Relaxed structures: MgZr3N

One point defect at a time was put into MgZr3N: N vacancy; Zr vacancy (site 2 of 2); B interstitial. The perfect cell has 30 atoms. Its lattice was held, and the atoms relaxed.

MgZr3N (Pmmm), relaxed in PBEsol:
{"group": "Pmmm", "cell": {"a": 3.289, "b": 4.4, "c": 6.427}, "sites": [["Mg", "1a", 0, 0, 0], ["N", "1g", 0, 0.5, 0.5], ["Zr", "1c", 0, 0, 0.5], ["Zr", "2t", 0.5, 0.5, 0.2661]]}

A neutral N vacancy in MgZr3N (Pmmm), 30-atom cell, relaxed in r2SCAN:
{"group": "Cmmm", "cell": {"a": 8.855, "b": 12.976, "c": 9.992}, "sites": [["Mg", "4e", 0.25, 0.25, 0], ["Mg", "8m", 0.25, 0.25, 0.3352], ["N", "2b", 0, 0.5, 0], ["N", "4k", 0, 0, 0.3366], ["N", "4l", 0, 0.5, 0.3336], ["Zr", "4g", 0.2401, 0, 0], ["Zr", "4j", 0, 0.1177, 0.5], ["Zr", "4j", 0, 0.3839, 0.5], ["Zr", "8n", 0, 0.1201, 0.1686], ["Zr", "8n", 0, 0.3848, 0.165], ["Zr", "8o", 0.2482, 0, 0.3302]]}

A neutral N vacancy in MgZr3N (Pmmm), 30-atom cell, relaxed in PBEsol:
{"group": "Cmmm", "cell": {"a": 8.8, "b": 12.853, "c": 9.868}, "sites": [["Mg", "4e", 0.25, 0.25, 0], ["Mg", "8m", 0.25, 0.25, 0.3349], ["N", "2b", 0, 0.5, 0], ["N", "4k", 0, 0, 0.3357], ["N", "4l", 0, 0.5, 0.3332], ["Zr", "4g", 0.2398, 0, 0], ["Zr", "4j", 0, 0.1176, 0.5], ["Zr", "4j", 0, 0.3838, 0.5], ["Zr", "8n", 0, 0.1202, 0.1689], ["Zr", "8n", 0, 0.3844, 0.1651], ["Zr", "8o", 0.2484, 0, 0.3305]]}

A neutral Zr vacancy (site 2 of 2) in MgZr3N (Pmmm), 30-atom cell, relaxed in r2SCAN:
{"group": "Amm2", "cell": {"a": 9.992, "b": 8.855, "c": 12.976}, "sites": [["Mg", "4e", 0.5, 0.245, 0.7512], ["Mg", "8f", 0.1663, 0.2454, 0.7488], ["N", "2b", 0.5, 0, 0.0037], ["N", "2b", 0.5, 0, 0.498], ["N", "4c", 0.165, 0, 0.4984], ["N", "4c", 0.1698, 0, 0.0065], ["Zr", "2a", 0, 0, 0.115], ["Zr", "2a", 0, 0, 0.3802], ["Zr", "2a", 0, 0, 0.6128], ["Zr", "4c", 0.3311, 0, 0.3831], ["Zr", "4c", 0.3326, 0, 0.6152], ["Zr", "4c", 0.3338, 0, 0.8861], ["Zr", "4c", 0.3378, 0, 0.1223], ["Zr", "4e", 0.5, 0.2495, 0.001], ["Zr", "8f", 0.1635, 0.2452, 0.9962]]}

A neutral Zr vacancy (site 2 of 2) in MgZr3N (Pmmm), 30-atom cell, relaxed in PBEsol:
{"group": "Amm2", "cell": {"a": 9.868, "b": 8.8, "c": 12.853}, "sites": [["Mg", "4e", 0.5, 0.2453, 0.7513], ["Mg", "8f", 0.1655, 0.2457, 0.7488], ["N", "2b", 0.5, 0, 0.0031], ["N", "2b", 0.5, 0, 0.4981], ["N", "4c", 0.1654, 0, 0.4985], ["N", "4c", 0.1687, 0, 0.0047], ["Zr", "2a", 0, 0, 0.1148], ["Zr", "2a", 0, 0, 0.3805], ["Zr", "2a", 0, 0, 0.6133], ["Zr", "4c", 0.3319, 0, 0.3829], ["Zr", "4c", 0.3327, 0, 0.8865], ["Zr", "4c", 0.3332, 0, 0.6153], ["Zr", "4c", 0.3375, 0, 0.1224], ["Zr", "4e", 0.5, 0.2494, 0.0012], ["Zr", "8f", 0.1637, 0.2455, 0.9965]]}

A neutral B interstitial in MgZr3N (Pmmm), 30-atom cell, relaxed in r2SCAN:
{"group": "Amm2", "cell": {"a": 9.992, "b": 8.855, "c": 12.976}, "sites": [["B", "2a", 0, 0, 0.8887], ["Mg", "2b", 0.5, 0, 0.0029], ["Mg", "2b", 0.5, 0, 0.5057], ["Mg", "4c", 0.1669, 0, 0.5057], ["Mg", "4c", 0.1753, 0, 0.0057], ["N", "4e", 0.5, 0.2497, 0.7532], ["N", "8f", 0.1657, 0.2487, 0.2531], ["Zr", "2b", 0.5, 0, 0.2529], ["Zr", "2b", 0.5, 0, 0.7559], ["Zr", "4c", 0.1608, 0, 0.7575], ["Zr", "4c", 0.1719, 0, 0.2498], ["Zr", "4d", 0, 0.2403, 0.3698], ["Zr", "4d", 0, 0.2462, 0.1335], ["Zr", "8f", 0.3347, 0.2485, 0.637], ["Zr", "8f", 0.3357, 0.2441, 0.3707]]}

A neutral B interstitial in MgZr3N (Pmmm), 30-atom cell, relaxed in PBEsol:
{"group": "Amm2", "cell": {"a": 9.868, "b": 8.8, "c": 12.853}, "sites": [["B", "2a", 0, 0, 0.8888], ["Mg", "2b", 0.5, 0, 0.0027], ["Mg", "2b", 0.5, 0, 0.5056], ["Mg", "4c", 0.1674, 0, 0.5058], ["Mg", "4c", 0.1757, 0, 0.0064], ["N", "4e", 0.5, 0.2499, 0.7534], ["N", "8f", 0.1659, 0.2491, 0.2528], ["Zr", "2b", 0.5, 0, 0.2534], ["Zr", "2b", 0.5, 0, 0.7552], ["Zr", "4c", 0.1612, 0, 0.7569], ["Zr", "4c", 0.1717, 0, 0.2504], ["Zr", "4d", 0, 0.2402, 0.3699], ["Zr", "4d", 0, 0.2458, 0.1338], ["Zr", "8f", 0.3347, 0.2492, 0.6368], ["Zr", "8f", 0.3351, 0.2453, 0.3706]]}
